Relaxed structures: Pd

Films of Pd with (001) faces were cut to different thicknesses. Each has the bulk's composition, and bare surfaces. The in-plane lattice was held at the bulk's, and all atoms relaxed.

The (001) surface of Pd (Fm-3m), 13.6 Å film, relaxed in PBEsol (VASP):
7
Lattice="2.7389 0 0 0 2.7389 0 0 0 24.62" pbc="T T F"
Pd 1.369 1.369 6.534
Pd 0 0 8.44
Pd 1.369 1.369 10.376
Pd 0 0 12.31
Pd 1.369 1.369 14.244
Pd 0 0 16.18
Pd 1.369 1.369 18.086

The (001) surface of Pd (Fm-3m), 17.4 Å film, relaxed in PBEsol (VASP):
9
Lattice="2.7389 0 0 0 2.7389 0 0 0 28.4934" pbc="T T F"
Pd 1.369 1.369 6.534
Pd 0 0 8.44
Pd 1.369 1.369 10.373
Pd 0 0 12.308
Pd 1.369 1.369 14.247
Pd 0 0 16.185
Pd 1.369 1.369 18.12
Pd 0 0 20.053
Pd 1.369 1.369 21.959
